Relaxed structures: Ta3Ge2

Films of Ta3Ge2 with (100) faces were cut to different thicknesses. Each has the bulk's composition, and bare surfaces. The in-plane lattice was held at the bulk's, and all atoms relaxed.

Ta3Ge2 (P4/mbm), relaxed in PBEsol:
{"group": "P4/mbm", "cell": {"a": 6.804, "c": 3.51}, "sites": [["Ge", "4g", 0.1349, 0.3651, 0], ["Ta", "2a", 0, 0, 0], ["Ta", "4h", 0.165, 0.665, 0.5]]}

Ta3Ge2 (P4/mbm), relaxed in r2SCAN+SOC:
{"group": "P4/mbm", "cell": {"a": 6.821, "c": 3.538}, "sites": [["Ge", "4g", 0.1346, 0.3654, 0], ["Ta", "2a", 0, 0, 0], ["Ta", "4h", 0.1654, 0.6654, 0.5]]}

The (100) surface of Ta3Ge2 (P4/mbm), 3.4 Å film, relaxed in r2SCAN:
5
Lattice="6.8212 0 0 0 3.5401 0 0 0 15.2456" pbc="T T F"
Ge 2.679 0 6.455
Ta 4.737 1.77 6.89
Ta 0 0 7.623
Ta 2.084 1.77 8.356
Ge 4.142 0 8.791

The (100) surface of Ta3Ge2 (P4/mbm), 3.4 Å film, relaxed in PBEsol:
5
Lattice="6.8043 0 0 0 3.5097 0 0 0 15.2456" pbc="T T F"
Ge 2.666 0 6.435
Ta 4.729 1.755 6.895
Ta 0 0 7.623
Ta 2.075 1.755 8.35
Ge 4.138 0 8.811

The (100) surface of Ta3Ge2 (P4/mbm), 3.4 Å film, relaxed in r2SCAN+SOC:
5
Lattice="6.8212 0 0 0 3.5379 0 0 0 15.2456" pbc="T T F"
Ge 2.674 0 6.457
Ta 4.731 1.769 6.885
Ta 0 0 7.623
Ta 2.09 1.769 8.36
Ge 4.147 0 8.789

The (100) surface of Ta3Ge2 (P4/mbm), 6.8 Å film, relaxed in r2SCAN:
10
Lattice="6.8212 0 0 0 3.5401 0 0 0 18.6477" pbc="T T F"
Ge 2.487 0 6.56
Ta 4.706 1.77 6.733
Ta 6.782 0 7.588
Ge 4.236 0 8.562
Ta 2.254 1.77 8.793
Ta 5.664 1.77 9.855
Ge 0.825 0 10.086
Ta 3.371 0 11.06
Ta 1.295 1.77 11.915
Ge 5.897 0 12.088

The (100) surface of Ta3Ge2 (P4/mbm), 6.8 Å film, relaxed in PBEsol:
10
Lattice="6.8043 0 0 0 3.5097 0 0 0 18.6477" pbc="T T F"
Ge 2.479 0 6.556
Ta 4.711 1.755 6.737
Ta 6.766 0 7.598
Ge 4.219 0 8.561
Ta 2.238 1.755 8.792
Ta 5.64 1.755 9.856
Ge 0.817 0 10.086
Ta 3.363 0 11.05
Ta 1.309 1.755 11.91
Ge 5.881 0 12.092

The (100) surface of Ta3Ge2 (P4/mbm), 6.8 Å film, relaxed in r2SCAN+SOC:
10
Lattice="6.8212 0 0 0 3.5379 0 0 0 18.6477" pbc="T T F"
Ge 2.487 0 6.558
Ta 4.698 1.769 6.733
Ta 6.784 0 7.588
Ge 4.239 0 8.563
Ta 2.256 1.769 8.791
Ta 5.666 1.769 9.856
Ge 0.829 0 10.085
Ta 3.373 0 11.06
Ta 1.288 1.769 11.915
Ge 5.897 0 12.09

The (100) surface of Ta3Ge2 (P4/mbm), 10.2 Å film, relaxed in r2SCAN:
15
Lattice="6.8212 0 0 0 3.5401 0 0 0 22.0498" pbc="T T F"
Ge 2.515 0 6.538
Ta 4.794 1.77 6.726
Ta 0.026 0 7.595
Ge 4.299 0 8.518
Ta 2.317 1.77 8.805
Ta 5.679 1.77 9.89
Ge 0.897 0 10.103
Ta 3.411 0 11.025
Ge 5.924 0 11.946
Ta 1.142 1.77 12.159
Ta 4.504 1.77 13.245
Ge 2.522 0 13.531
Ta 6.796 0 14.455
Ta 2.027 1.77 15.323
Ge 4.306 0 15.512

The (100) surface of Ta3Ge2 (P4/mbm), 10.2 Å film, relaxed in PBEsol:
15
Lattice="6.8043 0 0 0 3.5097 0 0 0 22.0498" pbc="T T F"
Ge 2.513 0 6.541
Ta 4.8 1.755 6.738
Ta 0.027 0 7.615
Ge 4.283 0 8.527
Ta 2.305 1.755 8.806
Ta 5.667 1.755 9.888
Ge 0.899 0 10.109
Ta 3.402 0 11.025
Ge 5.905 0 11.941
Ta 1.138 1.755 12.162
Ta 4.5 1.755 13.244
Ge 2.522 0 13.523
Ta 6.778 0 14.435
Ta 2.004 1.755 15.312
Ge 4.291 0 15.509

The (100) surface of Ta3Ge2 (P4/mbm), 10.2 Å film, relaxed in r2SCAN+SOC:
15
Lattice="6.8212 0 0 0 3.5379 0 0 0 22.0498" pbc="T T F"
Ge 2.515 0 6.534
Ta 4.786 1.769 6.727
Ta 0.028 0 7.596
Ge 4.299 0 8.52
Ta 2.314 1.769 8.799
Ta 5.677 1.769 9.894
Ge 0.898 0 10.101
Ta 3.411 0 11.025
Ge 5.924 0 11.949
Ta 1.144 1.769 12.156
Ta 4.507 1.769 13.251
Ge 2.522 0 13.53
Ta 6.794 0 14.454
Ta 2.035 1.769 15.323
Ge 4.307 0 15.516

The (100) surface of Ta3Ge2 (P4/mbm), 13.6 Å film, relaxed in r2SCAN:
20
Lattice="6.8212 0 0 0 3.5401 0 0 0 25.452" pbc="T T F"
Ge 2.494 0 6.551
Ta 4.772 1.77 6.727
Ta 6.816 0 7.59
Ge 4.27 0 8.513
Ta 2.294 1.77 8.819
Ta 5.628 1.77 9.899
Ge 0.858 0 10.081
Ta 3.377 0 11.017
Ge 5.888 0 11.93
Ta 1.119 1.77 12.148
Ta 4.53 1.77 13.304
Ge 2.477 0 13.522
Ta 6.788 0 14.435
Ge 4.268 0 15.371
Ta 2.217 1.77 15.553
Ta 5.705 1.77 16.633
Ge 0.859 0 16.939
Ta 3.406 0 17.862
Ta 1.362 1.77 18.725
Ge 5.904 0 18.901

The (100) surface of Ta3Ge2 (P4/mbm), 13.6 Å film, relaxed in PBEsol:
20
Lattice="6.8043 0 0 0 3.5097 0 0 0 25.452" pbc="T T F"
Ge 2.488 0 6.561
Ta 4.772 1.755 6.742
Ta 6.797 0 7.615
Ge 4.255 0 8.528
Ta 2.286 1.755 8.823
Ta 5.618 1.755 9.901
Ge 0.86 0 10.092
Ta 3.369 0 11.024
Ge 5.869 0 11.933
Ta 1.11 1.755 12.151
Ta 4.512 1.755 13.301
Ge 2.467 0 13.519
Ta 6.772 0 14.428
Ge 4.262 0 15.36
Ta 2.216 1.755 15.551
Ta 5.688 1.755 16.629
Ge 0.852 0 16.924
Ta 3.395 0 17.837
Ta 1.37 1.755 18.71
Ge 5.89 0 18.891

The (100) surface of Ta3Ge2 (P4/mbm), 13.6 Å film, relaxed in r2SCAN+SOC:
20
Lattice="6.8212 0 0 0 3.5379 0 0 0 25.452" pbc="T T F"
Ge 2.493 0 6.546
Ta 4.764 1.769 6.728
Ta 6.819 0 7.591
Ge 4.271 0 8.515
Ta 2.294 1.769 8.813
Ta 5.633 1.769 9.898
Ge 0.862 0 10.081
Ta 3.378 0 11.018
Ge 5.886 0 11.931
Ta 1.116 1.769 12.146
Ta 4.526 1.769 13.306
Ge 2.475 0 13.521
Ta 6.789 0 14.434
Ge 4.273 0 15.371
Ta 2.223 1.769 15.554
Ta 5.705 1.769 16.639
Ge 0.861 0 16.937
Ta 3.408 0 17.861
Ta 1.354 1.769 18.724
Ge 5.903 0 18.906
